Crystal record: C16H16N2Te4 (P-1)

C16H16N2Te4 was modelled from C16H16N2O4 (P-1) by replacing O by Te.

Method
We optimised the atoms and lattice with plane-wave r2SCAN+D3(BJ) in our DFT code, keeping the symmetry. We then ran the hybrid HSE06+D3(BJ) (our DFT code) on the result.

Computing times, on virtual CPUs of a shared AMD EPYC server
Method | k-points | One run
r2SCAN+D3(BJ) (our DFT code) | 4×3×3 | 2.1 min on 1 CPU
r2SCAN+D3(BJ) (VASP) | 4×3×3 | not given
r2SCAN (our DFT code) | 4×3×3 | 59 s on 1 CPU
mTASK (VASP) | 4×3×3 | not given
HISS (our DFT code) | 3×2×2 | 1.7 min on 2 CPUs
HSE06+D3(BJ) (our DFT code) | 3×2×2 | 94 s on 2 CPUs
One run is the wall time to compute the 38-atom cell from scratch, at fixed geometry with those k-points, plus any analysis of its bands, orbitals and charges, which differs between methods. Semilocal runs correct the energies, forces and stresses of HISS (our DFT code) and HSE06+D3(BJ) (our DFT code) for a coarse k-mesh, and a single run's time leaves them out.

An atom moved by 1.2 Å as the cell relaxed, so its bonds may not be those that it was built with. The cell's proportions changed by 53% as it relaxed. Spin-orbit coupling is left out of the properties listed below, though the crystal holds Te. The formation energy's elemental references include diamond-cubic C. The HSE06+D3(BJ) k-mesh is coarse, which can put its gap about 0.05 eV off.

Structure
The crystal is triclinic, P-1 (No. 2), with a = 7.166 Å, b = 7.794 Å, c = 9.647 Å, α = 98.5°, β = 93.7°, γ = 117.1°. Its sites are H 2i (0.323, 0.265, 0.136), 2i (0.302, 0.032, 0.143), 2i (0.103, 0.111, 0.885), 2i (0.926, 0.120, 0.099), 2i (0.292, 0.316, 0.660), 2i (0.670, 0.389, 0.023), 2i (0.059, 0.646, 0.114), 2i (0.130, 0.713, 0.378); C 2i (0.520, 0.247, 0.462), 2i (0.223, 0.122, 0.161), 2i (0.999, 0.024, 0.080), 2i (0.570, 0.288, 0.616), 2i (0.435, 0.316, 0.706), 2i (0.352, 0.638, 0.092), 2i (0.203, 0.658, 0.168), 2i (0.242, 0.695, 0.315); N 2i (0.530, 0.649, 0.154); Te 2i (0.739, 0.275, 0.333), 2i (0.207, 0.163, 0.384).

Stability
In r2SCAN+D3(BJ) it is unstable against its elements.

Properties
Property | r2SCAN+D3(BJ) | HSE06+D3(BJ)
Band gap (eV) | 0.50 | 1.01
Formation energy (eV/atom) | 0.094 | n/a
Volume per atom (Å³) | 12.34 | n/a
Harmonic-mean electron mass (m_e) | 1.093 | 1.174

In r2SCAN+D3(BJ) the gap is indirect; the valence edge is mainly Te p; the conduction edge is mainly C p and Te p. rVV10 in our DFT code disagrees on the band gap, giving 0.22 eV. The machine-learned potential MACE-MPA-0+D3(BJ) has no result, as it relaxes the crystal to another structure.